Crystal record: Y2Pd12BiSb (I4/mmm)

Y2Pd12BiSb was built from YPd6Sb (P4/mmm) by replacing 50% of the Sb by Bi in an ordered pattern.

The geometry is from r2SCAN (VASP, 450 eV cutoff) under symmetry constraints. Values from PBEsol (VASP), the machine-learned potential PET-OMAD-S and BEEF-vdW (VASP) follow a separate relaxation.

Computing times, on virtual CPUs of a shared Intel Xeon server
Method | k-points | One run
r2SCAN (VASP) | 6×6×6 | not given
r2SCAN (GPAW) | 6×6×6 | 15 min on 8 CPUs
PBEsol (VASP) | 6×6×6 | not given
BEEF-vdW (VASP) | 6×6×6 | not given
rSCAN (VASP) | 6×6×6 | not given
PET-OMAD-S | n/a | under 1 s on 1 CPU
One run is the wall time to compute the 16-atom cell from scratch, at fixed geometry with those k-points, plus any analysis of its bands, orbitals and charges, which differs between methods.

BEEF-vdW is a GGA with nonlocal correlation for dispersion forces, fitted with surface chemistry in mind. The density of states is a broadened average over interpolated bands, and can be 20% or more from the value at the Fermi level itself. The k-mesh alone can make changes of about 3% in the density of states, so its trend here is hardly resolved.

The crystal is tetragonal (I4/mmm). Its primitive cell in extended XYZ format, in Å:
16
Lattice="4.124 4.0572 -4.0572 4.124 4.0572 4.0572 4.124 -4.0572 -4.0572" pbc="T T T"
Y 0 0 0
Y 4.124 0 0
Pd 8.248 1.982 -6.039
Pd 4.124 2.075 1.982
Pd 8.248 1.982 -2.075
Pd 4.124 2.075 -1.982
Pd 2.068 2.03 0
Pd 6.181 2.03 0
Pd 6.192 2.028 -4.057
Pd 10.305 2.028 -4.057
Pd 6.192 0 -6.085
Pd 6.181 4.057 -2.028
Pd 6.192 0 -2.03
Pd 6.181 4.057 2.028
Bi 4.124 0 -4.057
Sb 4.124 4.057 0

Property | r2SCAN | PBEsol | PET-OMAD-S | BEEF-vdW
Formation energy (eV/atom) | −0.582 | −0.584 | −0.610 | −0.579
Volume per atom (Å³) | 16.97 | 16.47 | 16.46 | 17.77
Bulk modulus (GPa) | n/a | n/a | 147 | n/a
Density of states within 0.4 eV of E_F (states/eV per atom) | 0.42 | 0.42 | n/a | 0.47

It has no band gap in r2SCAN, and the states at the Fermi level are mainly Pd d.

At 0 K, PET-OMAD-S finds no imaginary vibration at the zone centre.